Crystal record: Ba2CoMnO5 (P4/mmm)

This crystal was modelled from Sr2CoMnO5 (P4/mmm; itself made from Sr2Co2O5 by substitution) by replacing Sr by Ba.

We optimised the atoms and lattice with plane-wave PBE in VASP, keeping the symmetry. We then ran LDA+U (GPAW; U = 3.3 eV on Co 3d, U = 3.9 eV on Mn 3d) on the result. For comparison we relaxed it with the machine-learned potential PET-OMat-S.

Computing times, on virtual CPUs of a shared server
Method | k-points | One run
PBE (VASP) | 6×6×9 | not given
LDA+U (GPAW) | 6×6×9 | 2.9 min on 8 CPUs
PET-OMat-S | n/a | under 1 s on 1 CPU
One run is the wall time to compute the 9-atom cell from scratch, at fixed geometry with those k-points, plus any analysis of its bands, orbitals and charges, which differs between methods.

The density of states is a broadened average over interpolated bands, and can be 20% or more from the value at the Fermi level itself. The orbitals' densities at the program's own Fermi level add up to more than the PBE density of states. Two such values in three are over 10% too low, and some by half. PBE often misses the gap of magnetic compounds like this one. The formation energy's elemental references include antiferromagnetic fcc Mn. Bulk Ba2CoMnO5 was computed with parallel spins. At its relaxed geometry under PBE, one antiparallel start ends about 115 meV per magnetic atom higher, and no other order was tried.

{"space_group": "P4/mmm (No. 123)", "abc_angstrom": [5.636, 5.636, 3.979], "angles": [90, 90, 90], "sites": [["O", "4k", 0.2634, 0.2634, 0.5], ["O", "1a", 0, 0, 0], ["Mn", "1b", 0, 0, 0.5], ["Co", "1d", 0.5, 0.5, 0.5], ["Ba", "2f", 0, 0.5, 0]]}

Property | PBE | LDA+U | PET-OMat-S
Formation energy (eV/atom) | −1.956 | n/a | n/a
Spin moment per atom (μB) | 0.70 | 0.82 | n/a
Volume per atom (Å³) | 14.04 | n/a | 14.51
Density of states within 0.4 eV of E_F (states/eV per atom) | 0.50 | 0.30 | n/a

It has no band gap in PBE, and the states at the Fermi level are mainly Co d.

At 0 K, PET-OMat-S finds almost no stiffness against one strain.